Relaxed structures: In2AlAs2Sb

Films of In2AlAs2Sb with (100) faces were cut to different thicknesses. Each has the bulk's composition, and bare surfaces. Indices refer to the conventional cell of the ordered crystal (Imm2). On the tetragonal axes of the simpler crystal in which As and Sb aren't told apart, (100) is of the type {100}. The in-plane lattice was held at the bulk's, and all atoms relaxed.

The (100) surface of In2AlAs2Sb (Imm2), 4.4 Å film, relaxed in r2SCAN (VASP):
12
Lattice="18.3671 0 0 0 4.3438 0 0 0 15.18" pbc="T T F"
Sb 9.613 2.172 6.141
As 3.161 2.172 6.235
As 15.479 2.172 6.364
In 4.256 0 7.226
Al 10.608 0 7.304
In 16.576 0 7.363
In 7.393 2.172 7.817
Al 1.425 2.172 7.876
In 13.44 2.172 7.954
As 6.295 0 8.816
As 12.345 0 8.945
Sb 0.429 0 9.039

The (100) surface of In2AlAs2Sb (Imm2), 4.4 Å film, relaxed in PBE (GPAW):
12
Lattice="18.5353 0 0 0 4.3849 0 0 0 15.18" pbc="T T F"
Sb 9.702 2.192 6.141
As 3.194 2.192 6.202
As 15.614 2.192 6.332
In 4.295 0 7.223
Al 10.704 0 7.313
In 16.73 0 7.346
In 7.463 2.192 7.834
Al 1.437 2.192 7.867
In 13.563 2.192 7.957
As 6.346 0 8.848
Sb 0.434 0 9.039
As 12.462 0 8.978

The (100) surface of In2AlAs2Sb (Imm2), 6.5 Å film, relaxed in r2SCAN (VASP):
18
Lattice="18.3671 0 0 0 4.3438 0 0 0 17.36" pbc="T T F"
Sb 9.34 2.172 6.137
As 15.13 2.172 6.27
As 2.991 2.172 6.421
In 16.49 0 6.859
In 4.363 0 6.955
Al 10.604 0 6.97
Sb 0.313 0 8.68
As 6.378 0 8.68
As 12.352 0 8.68
Al 1.925 2.172 8.68
In 7.966 2.172 8.68
In 13.941 2.172 8.68
In 4.363 0 10.405
Al 10.604 0 10.39
In 16.49 0 10.501
As 2.991 2.172 10.939
As 15.13 2.172 11.09
Sb 9.34 2.172 11.223

The (100) surface of In2AlAs2Sb (Imm2), 8.7 Å film, relaxed in r2SCAN (VASP):
24
Lattice="18.3671 0 0 0 4.3438 0 0 0 19.54" pbc="T T F"
Sb 9.5 2.172 6.222
As 3.038 2.172 6.288
As 14.944 2.172 6.314
In 16.295 0 6.93
In 4.313 0 7.019
Al 10.626 0 7.254
Al 1.78 2.172 8.397
Sb 0.214 0 8.546
In 7.863 2.172 8.555
As 6.315 0 8.693
In 13.838 2.172 8.722
As 12.293 0 9.02
As 3.11 2.172 10.52
In 4.654 0 10.818
As 15.499 2.172 10.847
In 17.046 0 10.985
Sb 9.398 2.172 10.994
Al 10.964 0 11.143
Al 1.442 2.172 12.286
In 13.496 2.172 12.521
In 7.111 2.172 12.61
As 5.761 0 13.226
Sb 0.317 0 13.318
As 12.222 0 13.252
